Relaxed structures from a DFT study of SnO2 (P42/mnm) with W on 6.25% of the Sn sites (1.7×10²¹ cm⁻³); periodic array of neutral dopants, at the undoped r2SCAN lattice

They can include metastable forms, forms that only their symmetry keeps from distorting, and reference structures, such as a clean host or a free molecule. Many lattices were held, and may come from another functional.

A doped cell (Sn15WO32, net moment 1.5 μB), relaxed in r2SCAN on the undoped crystal's lattice:
{"group": "Fmmm", "cell": {"a": 12.804, "b": 13.461, "c": 13.461}, "sites": [["O", "8i", 0, 0, 0.1467], ["O", "8i", 0, 0, 0.3454], ["O", "16j", 0.25, 0.25, 0.0969], ["O", "16m", 0, 0.2496, 0.4027], ["O", "16n", 0.2499, 0, 0.1526], ["O", "16o", 0.122, 0.095, 0], ["O", "16o", 0.1245, 0.0973, 0.5], ["O", "32p", 0.1248, 0.1525, 0.2486], ["Sn", "4b", 0, 0, 0.5], ["Sn", "8c", 0, 0.25, 0.25], ["Sn", "8f", 0.25, 0.25, 0.25], ["Sn", "8g", 0.2491, 0, 0.5], ["Sn", "16n", 0.1254, 0, 0.2498], ["Sn", "16o", 0.1246, 0.2497, 0], ["W", "4a", 0, 0, 0]]}
